Computed properties of IrPt7Ge2Si6 (Pm)

This crystal was built from IrNi7Ge2Si6 (Pm; itself made from NiSi by substitution) by replacing Ni by Pt.

We optimised the atoms and lattice with plane-wave PBE, keeping the symmetry. For comparison we relaxed it with the machine-learned potential PET-OMat-S and r2SCAN.

Computing times, on virtual CPUs of a shared Intel Xeon (Granite Rapids) server
Method | k-points | One run
PBE | 6×9×3 | 83 s on 6 CPUs
r2SCAN | 6×9×3 | 2.6 min on 4 CPUs
PET-OMat-S | n/a | under 1 s on 1 CPU
One run is the wall time to compute the 16-atom cell from scratch, at fixed geometry with those k-points, plus any analysis of its bands, orbitals and charges, which differs between methods.

The density of states is a broadened average over interpolated bands, and can be 20% or more from the value at the Fermi level itself.

The crystal is monoclinic (Pm). Its primitive cell in fractional coordinates:
a, b, c = 5.647, 3.644, 12.133 Å; α, β, γ = 90°, 90.36°, 90°
Si 0.1728 0.5 0.7116
Si 0.8288 0 0.7944
Si 0.684 0.5 0.5445
Si 0.3057 0 0.9535
Si 0.1815 0.5 0.2088
Si 0.819 0 0.2899
Pt 0.5099 0 0.6568
Pt 0.4944 0.5 0.845
Pt 0.0018 0 0.6003
Pt 0.4999 0 0.1554
Pt 0.5003 0.5 0.3422
Pt 0.0105 0 0.099
Pt 0.9881 0.5 0.4014
Ge 0.6822 0.5 0.0399
Ge 0.3213 0 0.4584
Ir 0.9997 0.5 0.8989

At 0 K, PET-OMat-S finds a vibration that is very soft or unstable.

Property | Method and value
Formation energy (eV/atom) | PBE gives −0.623, PET-OMat-S gives −0.621, r2SCAN gives −0.648
Volume per atom (Å³) | PBE gives 15.60, PET-OMat-S gives 15.55, r2SCAN gives 15.27
Density of states within 0.4 eV of E_F (states/eV per atom) | PBE gives 0.26, r2SCAN gives 0.23

It has no band gap in PBE.